MoSi3C4 (Pmm2)

The starting structure is that of SiC (F-43m), with 1/4 of the Si replaced by Mo in one ordered arrangement.

The geometry is from r2SCAN (our DFT code, 500 eV cutoff) under symmetry constraints. Values from PBEsol (VASP), the machine-learned potential PET-MAD-S 1.6 and the hybrid HSE06 (our DFT code) follow a separate relaxation.

Computing times, on virtual CPUs of a shared AMD EPYC server
Method | k-points | One run
r2SCAN (our DFT code) | 13×6×9 | 1.9 min on 1 CPU
r2SCAN (VASP) | 13×6×9 | not given
PBEsol (VASP) | 13×6×9 | not given
r2SCAN+SOC (our DFT code) | 13×6×9 | 2.1 min on 1 CPU
HSE06 (our DFT code) | 12×6×9 | 56 s on 6 CPUs
PET-MAD-S 1.6 | n/a | under 1 s on 1 CPU
PBEsol+DMFT (w2dynamics) | 12×8×6 | not given
One run is the wall time to compute the 8-atom cell from scratch, at fixed geometry with those k-points, plus any analysis of its bands, orbitals and charges, which differs between methods. DMFT's k-points and times are for primitive cells, which can have fewer atoms, and one run covers its bands and all the iterations of its loop.

The formation energy's elemental references include diamond-cubic C. HSE06 tends to make a metal's bands too wide and its moments too large, so a GGA is often nearer to measurement. The density of states is a broadened average over interpolated bands, and can be 20% or more from the value at the Fermi level itself.

The crystal is orthorhombic (Pmm2). Its primitive cell in JSON:
{"lattice_angstrom": [[3.048, 0.0, 0.0], [0.0, -6.365, 0.0], [0.0, 0.0, -4.5365]], "species": ["C", "C", "C", "C", "Si", "Si", "Si", "Mo"], "fractional": [[0.0, 0.0, 0.9554], [0.5, 0.7276, 0.5083], [0.0, 0.5, 0.0042], [0.5, 0.2724, 0.5083], [0.0, 0.7426, 0.7485], [0.5, 0.5, 0.2465], [0.0, 0.2574, 0.7485], [0.5, 0.0, 0.2802]]}

At 0 K, LDA in our DFT code finds no imaginary vibration at the zone centre, though PET-MAD-S 1.6 finds it unstable, with imaginary vibration in a supercell of 32 atoms (down to 154i cm⁻¹). In r2SCAN it is unstable against its elements.

Method | Formation energy (eV/atom) | Bulk modulus (GPa) | Density of states within 0.4 eV of E_F (states/eV per atom) | Shear modulus (GPa)
r2SCAN | 0.054 | n/a | 0.27 | n/a
PBEsol | 0.127 | n/a | 0.31 | n/a
PET-MAD-S 1.6 | 0.042 | 210 | n/a | 118
HSE06 | 0.145 | 228 | 0.17 | 128